Hexagonal EuMn2CoGa2 from first principles

The starting structure is that of PrCo3Ga2 (P6/mmm), with Pr replaced by Eu, and the Co on one of its sites replaced by Mn.

Method
VASP relaxed the atoms and the lattice in PBE+U, with PBE PAW potentials (Mn_pv, Co, Ga_d, Eu), a 520 eV cutoff, Gaussian smearing of 0.1 eV, U = 6 eV on Eu f and 3×3×7 k-points along the computed cell's own vectors. The spins are collinear and spin–orbit coupling is left out, so no moment has an orbital part. An atom's moment is the part within a sphere round it, so the atoms' moments needn't add up to the cell's. In a test, such moments on V to Ni lay typically 0.2 to 0.4 μB from measured ordered moments. In a test, a search of spin orders like the one below ended with antiparallel spins for three in four known antiferromagnets, and with parallel ones for seven in eight ferromagnets.

Computing times, on virtual CPUs of a shared Intel Xeon server
Method | k-points | Work | Runs | Total CPU time
PBE+U (VASP) | 3×3×7 | 1 cell of 18 atoms, relaxed | 5 | 24 h
A total includes any relaxation, mostly from another method's geometry, and further runs for band edges, spin states, other properties or references, whose cells and meshes can differ.

A machine-learned potential finds that the relaxed structure, once disturbed, distorts and gains about 33 meV per atom or more. The PBE+U formation energy is against the pure elements, each relaxed by the same method, and has no fitted corrections. In a test on known compounds, such values lay typically 0.05 eV per atom from measured enthalpies, and over 0.18 in one case of ten. It doesn't show whether the crystal is stable against other compounds.

Structure
The crystal is hexagonal (P6/mmm). Its 18-atom cell in JSON:
{"lattice_angstrom": [[9.3394, 0.0, 0.0], [-4.6697, 8.0882, 0.0], [0.0, 0.0, 4.0792]], "species": ["Mn", "Mn", "Mn", "Mn", "Mn", "Mn", "Co", "Co", "Co", "Ga", "Ga", "Ga", "Ga", "Ga", "Ga", "Eu", "Eu", "Eu"], "fractional": [[0.187, 0.3739, 0.0], [0.6261, 0.813, 0.0], [0.187, 0.813, 0.0], [0.813, 0.6261, 0.0], [0.813, 0.187, 0.0], [0.3739, 0.187, 0.0], [0.5, 0.0, 0.0], [0.0, 0.5, 0.0], [0.5, 0.5, 0.0], [0.668, 0.0, 0.5], [0.0, 0.668, 0.5], [0.332, 0.332, 0.5], [0.332, 0.0, 0.5], [0.0, 0.332, 0.5], [0.668, 0.668, 0.5], [0.0, 0.0, 0.0], [0.3333, 0.6667, 0.5], [0.6667, 0.3333, 0.5]]}

Spin moments in μB, in the same order of atoms:
PBE+U: −3.09 −3.09 −3.09 −3.09 −3.09 −3.09 −0.99 −0.99 −0.99 0.10 0.10 0.10 0.10 0.10 0.10 6.77 6.74 6.74

Results
Property | Method and value
Net spin moment of the 18-atom cell | PBE+U gives 0.72 μB
Formation energy | PBE+U gives −0.087 eV/atom
Volume | PBE+U gives 17.12 Å³ per atom

In PBE+U the state given has antiparallel spins that don't cancel, and no gap or one of under 0.1 eV. Its spins started with sizes of 4 μB on Mn, 2.5 μB on Co and 7 μB on Eu. The crystal was first relaxed from a start with the spin of Eu opposed to those of the 3d metals, and two other patterns of signs were then tried at that geometry. The first state is the one given. The nearest other had parallel spins, with a net moment of 41.52 μB for this cell, and lay 61 meV per atom of Co, Eu or Mn above it. An order that wasn't tried may lie lower. The relaxation kept the symmetry of the atoms and their starting spins. Any distortions of under 0.02 Å were then averaged out.